Relaxed structures: TaNO

Biaxial strain was applied to TaNO in the (010) plane. Positive strain is tensile. The atoms and the rest of the lattice relaxed, so that the only stress is the imposed one.

TaNO (P21/c), -0.8% biaxial strain in the (010) plane, relaxed in LDA (VASP):
{"group": "P2_1/c", "cell": {"a": 4.89, "b": 5.032, "c": 5.109, "beta": 99.88}, "sites": [["N", "4e", 0.4391, 0.7435, 0.9825], ["O", "4e", 0.0641, 0.1684, 0.8419], ["Ta", "4e", 0.2946, 0.0455, 0.2153]]}

TaNO (P21/c), +0.8% biaxial strain in the (010) plane, relaxed in LDA (VASP):
{"group": "P2_1/c", "cell": {"a": 4.968, "b": 4.975, "c": 5.192, "beta": 99.88}, "sites": [["N", "4e", 0.4419, 0.7446, 0.9801], ["O", "4e", 0.0616, 0.176, 0.8493], ["Ta", "4e", 0.2937, 0.0461, 0.2153]]}

TaNO (P21/c), +1.6% biaxial strain in the (010) plane, relaxed in LDA (VASP):
{"group": "P2_1/c", "cell": {"a": 5.008, "b": 4.947, "c": 5.233, "beta": 99.88}, "sites": [["N", "4e", 0.4432, 0.745, 0.9788], ["O", "4e", 0.061, 0.1788, 0.8519], ["Ta", "4e", 0.2933, 0.0462, 0.2154]]}

TaNO (P21/c), +1.6% biaxial strain in the (010) plane, other dimensions held, relaxed in LDA (VASP):
{"group": "P2_1/c", "cell": {"a": 5.008, "b": 5.003, "c": 5.233, "beta": 99.88}, "sites": [["N", "4e", 0.4446, 0.7447, 0.9784], ["O", "4e", 0.0614, 0.1772, 0.8509], ["Ta", "4e", 0.2932, 0.0464, 0.2158]]}
